Relaxed structures: Au2In

In Au2In, every In atom was replaced by Si or Ge. Each began in the structure of Au2In, and the atoms and the lattice relaxed within its symmetry.

Au2Si (P63/mmc), unstable to distortion according to a learned potential, relaxed in PBEsol (GPAW):
{"group": "P6_3/mmc", "cell": {"a": 4.457, "c": 5.897}, "sites": [["Au", "2a", 0, 0, 0], ["Au", "2c", "1/3", "2/3", 0.25], ["Si", "2d", "1/3", "2/3", 0.75]]}

Au2Ge (P63/mmc), unstable to distortion according to a learned potential, relaxed in PBEsol (GPAW):
{"group": "P6_3/mmc", "cell": {"a": 4.654, "c": 5.688}, "sites": [["Au", "2a", 0, 0, 0], ["Au", "2c", "1/3", "2/3", 0.25], ["Ge", "2d", "1/3", "2/3", 0.75]]}

Au2Ge (P63/mmc), held on the lattice of Au2In, relaxed in PBEsol (GPAW):
{"group": "P6_3/mmc", "cell": {"a": 4.744, "c": 5.731}, "sites": [["Au", "2a", 0, 0, 0], ["Au", "2c", "1/3", "2/3", 0.25], ["Ge", "2d", "1/3", "2/3", 0.75]]}
